Relaxed structures: NiCu2Al3

One point defect at a time was put into NiCu2Al3: Al vacancy (next to 6 Cu and 2 Ni); Al vacancy (next to 4 Cu and 4 Ni). The perfect cell has 24 atoms. Its lattice was held, and the atoms relaxed.

A neutral Al vacancy (next to 6 Cu and 2 Ni) in NiCu2Al3 (P2/m), 24-atom cell, relaxed in PBE:
{"group": "C2/m", "cell": {"a": 10.225, "b": 8.304, "c": 8.822, "beta": 124.6}, "sites": [["Al", "2d", 0, 0.5, 0.5], ["Al", "4e", 0.25, 0.25, 0], ["Al", "4i", 0.1668, 0.5, 0.1585], ["Al", "4i", 0.1722, 0, 0.1754], ["Al", "8j", 0.0883, 0.2568, 0.3308], ["Cu", "4g", 0, 0.2453, 0], ["Cu", "4i", 0.2118, 0, 0.4993], ["Cu", "8j", 0.1494, 0.2337, 0.6561], ["Ni", "4i", 0.0835, 0, 0.8427], ["Ni", "4i", 0.0866, 0.5, 0.8312]]}

A neutral Al vacancy (next to 4 Cu and 4 Ni) in NiCu2Al3 (P2/m), 24-atom cell, relaxed in PBE:
{"group": "C2/m", "cell": {"a": 10.225, "b": 8.304, "c": 8.822, "beta": 124.6}, "sites": [["Al", "2b", 0, 0.5, 0], ["Al", "4f", 0.25, 0.25, 0.5], ["Al", "4i", 0.1636, 0, 0.6645], ["Al", "4i", 0.1765, 0.5, 0.6808], ["Al", "8j", 0.0851, 0.2524, 0.8447], ["Cu", "4h", 0, 0.2567, 0.5], ["Cu", "4i", 0.0763, 0, 0.3105], ["Cu", "4i", 0.0849, 0.5, 0.3361], ["Cu", "4i", 0.2349, 0, 0.9922], ["Ni", "8j", 0.1726, 0.2578, 0.1765]]}
